Relaxed structures: HgPbSTe

In HgPbSTe, every Hg atom was replaced by Be or Sn. Each began in the structure of HgPbSTe, and the atoms and the lattice relaxed within its symmetry.

SnPbSTe (R3m), unstable to distortion according to a learned potential, relaxed in LDA (VASP):
{"group": "R3m", "cell": {"a": 4.031, "c": 29.974}, "sites": [["Pb", "3a", 0, 0, 0.5107], ["S", "3a", 0, 0, 0.6228], ["Sn", "3a", 0, 0, 0.9993], ["Te", "3a", 0, 0, 0.1171]]}

SnPbSTe (R3m), held on the lattice of HgPbSTe, relaxed in LDA (VASP):
{"group": "R3m", "cell": {"a": 4.226, "c": 25.225}, "sites": [["Pb", "3a", 0, 0, 0.514], ["S", "3a", 0, 0, 0.6257], ["Sn", "3a", 0, 0, 0.9972], ["Te", "3a", 0, 0, 0.1132]]}
